AuBGeS4 (I-4)

AuBGeS4 was modelled from AgBGeO4 (I-4) by replacing O by S, then replacing Ag by Au.

Method
Structure relaxed by PBEsol in the program VASP. Relaxed separately: the hybrid HSE06 (VASP), the machine-learned potential PET-MAD-S 1.6 and r2SCAN (VASP).

Computing times, on virtual CPUs of a shared Intel Xeon server
Method | k-points | One run
PBEsol (VASP) | 6×6×6 | 73 s on 1 CPU
r2SCAN (VASP) | 6×6×6 | 3.4 min on 1 CPU
MS0 (VASP) | 6×6×6 | 2.7 min on 4 CPUs
HSE06 (VASP) | 3×3×3 | 1.9 min on 4 CPUs
RPA@r2SCAN (VASP) | n/a | 49 min on 16 CPUs
PET-MAD-S 1.6 | n/a | under 1 s on 1 CPU
One run is the wall time to compute the 7-atom cell from scratch, at fixed geometry with those k-points, plus any analysis of its bands, orbitals and charges, which differs between methods. Semilocal runs correct the energies, forces and stresses of HSE06 (VASP) for a coarse k-mesh, and a single run's time leaves them out. The RPA's time for a cell covers about twenty starts of its program, on the primitive cell and several k-meshes, which count as one run.

The formation energy's elemental references include the S8 molecule. The HSE06 k-mesh is coarse, which can put its gap about 0.05 eV off.

Structure
The crystal is tetragonal (I-4). Its primitive cell in POSCAR format:
AuBGeS4
1.0
-2.7083 2.7083 4.5566
2.7083 -2.7083 4.5566
2.7083 2.7083 -4.5566
B S Ge Au
1 4 1 1
Direct
0.25 0.75 0.5
0.1469 0.6195 0.0614
0.3805 0.4418 0.5274
0.5582 0.0856 0.9386
0.9144 0.8531 0.4726
0.5 0.5 0
0 0 0

Ge has 4 S at 2.27 Å; B has 4 S at 1.93 Å; Au has 4 S at 2.44 Å.

Properties
Property | PBEsol | HSE06 | PET-MAD-S 1.6 | r2SCAN
Band gap (eV) | 1.22 | 2.34 | n/a | 1.50
Formation energy (eV/atom) | −0.264 | −0.263 | −0.329 | −0.292
Volume per atom (Å³) | 19.10 | 19.56 | 19.82 | 19.61
Mean static permittivity | 13.0 | n/a | n/a | n/a
Bulk modulus (GPa) | 63 | n/a | 66 | 64
Harmonic-mean electron mass (m_e) | 0.267 | n/a | n/a | 0.282
Harmonic-mean hole mass (m_e) | 1.13 | 1.22 | n/a | 1.30
Mean electronic permittivity | 9.77 | n/a | n/a | n/a

In PBEsol the gap is indirect; the valence edge is mainly S p and Au d.

Stability
At 0 K, PBEsol finds no imaginary vibration at the zone centre. The RPA's numerical error is about 5 meV per atom in a crystal with a clear gap and 15 in one without, or at times three times that, so it doesn't resolve smaller differences. In RPA@r2SCAN (VASP), at the PBEsol geometry and so with some strain energy, this crystal's formation energy from the elements is −0.352 eV/atom.